Relaxed structures: Be12Ta

Biaxial strain was applied to Be12Ta in the (100) plane. Positive strain is tensile. The atoms and the rest of the lattice relaxed, so that the only stress is the imposed one.

Be12Ta (I4/mmm), relaxed in PBEsol (GPAW):
{"group": "I4/mmm", "cell": {"a": 7.308, "c": 4.199}, "sites": [["Be", "8f", 0.25, 0.25, 0.25], ["Be", "8i", 0, 0.3519, 0], ["Be", "8j", 0, 0.2159, 0.5], ["Ta", "2a", 0, 0, 0]]}

Be12Ta (I4/mmm), +1.5% biaxial strain in the (100) plane, relaxed in PBEsol (GPAW):
{"group": "Immm", "cell": {"a": 4.262, "b": 7.292, "c": 7.418}, "sites": [["Be", "4g", 0, 0.3512, 0], ["Be", "4h", 0, 0.2848, 0.5], ["Be", "4i", 0, 0, 0.3516], ["Be", "4j", 0, 0.5, 0.2853], ["Be", "8k", 0.25, 0.25, 0.25], ["Ta", "2a", 0, 0, 0]]}

Be12Ta (I4/mmm), +3% biaxial strain in the (100) plane, relaxed in PBEsol (GPAW):
{"group": "Immm", "cell": {"a": 4.325, "b": 7.272, "c": 7.527}, "sites": [["Be", "4g", 0, 0.3505, 0], ["Be", "4h", 0, 0.2859, 0.5], ["Be", "4i", 0, 0, 0.3515], ["Be", "4j", 0, 0.5, 0.2868], ["Be", "8k", 0.25, 0.25, 0.25], ["Ta", "2a", 0, 0, 0]]}

Be12Ta (I4/mmm), +4.5% biaxial strain in the (100) plane, relaxed in PBEsol (GPAW):
{"group": "Immm", "cell": {"a": 4.388, "b": 7.253, "c": 7.637}, "sites": [["Be", "4g", 0, 0.3498, 0], ["Be", "4h", 0, 0.2866, 0.5], ["Be", "4i", 0, 0, 0.3516], ["Be", "4j", 0, 0.5, 0.2882], ["Be", "8k", 0.25, 0.25, 0.25], ["Ta", "2a", 0, 0, 0]]}

Be12Ta (I4/mmm), +4.5% biaxial strain in the (100) plane, other dimensions held, relaxed in PBEsol (GPAW):
{"group": "Immm", "cell": {"a": 4.388, "b": 7.308, "c": 7.637}, "sites": [["Be", "4g", 0, 0.3497, 0], ["Be", "4h", 0, 0.2867, 0.5], ["Be", "4i", 0, 0, 0.3512], ["Be", "4j", 0, 0.5, 0.288], ["Be", "8k", 0.25, 0.25, 0.25], ["Ta", "2a", 0, 0, 0]]}
